Relaxed structures: LaPt2Sn2

In LaPt2Sn2, every Sn atom was replaced by Al or Cd. Each began in the structure of LaPt2Sn2, and the atoms and the lattice relaxed within its symmetry.

LaPt2Sn2 (I4/mmm), relaxed in PBEsol (our DFT code):
{"group": "I4/mmm", "cell": {"a": 4.581, "c": 10.651}, "sites": [["La", "2a", 0, 0, 0], ["Pt", "4e", 0, 0, 0.3766], ["Sn", "4d", 0, 0.5, 0.25]]}

LaPt2Sn2 (I4/mmm), relaxed in MS-PBEl (VASP):
{"group": "I4/mmm", "cell": {"a": 4.567, "c": 10.805}, "sites": [["La", "2a", 0, 0, 0], ["Pt", "4e", 0, 0, 0.378], ["Sn", "4d", 0, 0.5, 0.25]]}

LaPt2Al2 (I4/mmm), relaxed in PBEsol (our DFT code):
{"group": "I4/mmm", "cell": {"a": 4.168, "c": 11.114}, "sites": [["Al", "4d", 0, 0.5, 0.25], ["La", "2a", 0, 0, 0], ["Pt", "4e", 0, 0, 0.3779]]}

LaPt2Al2 (I4/mmm), relaxed in MS-PBEl (VASP):
{"group": "I4/mmm", "cell": {"a": 4.199, "c": 11.118}, "sites": [["Al", "4d", 0, 0.5, 0.25], ["La", "2a", 0, 0, 0], ["Pt", "4e", 0, 0, 0.3777]]}

LaPt2Cd2 (I4/mmm), relaxed in PBEsol (our DFT code):
{"group": "I4/mmm", "cell": {"a": 4.059, "c": 12.939}, "sites": [["Cd", "4d", 0, 0.5, 0.25], ["La", "2a", 0, 0, 0], ["Pt", "4e", 0, 0, 0.399]]}

LaPt2Cd2 (I4/mmm), relaxed in MS-PBEl (VASP):
{"group": "I4/mmm", "cell": {"a": 4.109, "c": 12.926}, "sites": [["Cd", "4d", 0, 0.5, 0.25], ["La", "2a", 0, 0, 0], ["Pt", "4e", 0, 0, 0.3995]]}

LaPt2Cd2 (I4/mmm), held on the lattice of LaPt2Sn2, relaxed in r2SCAN (our DFT code):
{"group": "I4/mmm", "cell": {"a": 4.608, "c": 10.754}, "sites": [["Cd", "4d", 0, 0.5, 0.25], ["La", "2a", 0, 0, 0], ["Pt", "4e", 0, 0, 0.3825]]}

LaPt2Cd2 (I4/mmm), held on the lattice of LaPt2Sn2, relaxed in PBEsol (our DFT code):
{"group": "I4/mmm", "cell": {"a": 4.581, "c": 10.651}, "sites": [["Cd", "4d", 0, 0.5, 0.25], ["La", "2a", 0, 0, 0], ["Pt", "4e", 0, 0, 0.3824]]}

LaPt2Cd2 (I4/mmm), held on the lattice of LaPt2Sn2, relaxed in MS-PBEl (VASP):
{"group": "I4/mmm", "cell": {"a": 4.567, "c": 10.803}, "sites": [["Cd", "4d", 0, 0.5, 0.25], ["La", "2a", 0, 0, 0], ["Pt", "4e", 0, 0, 0.3848]]}
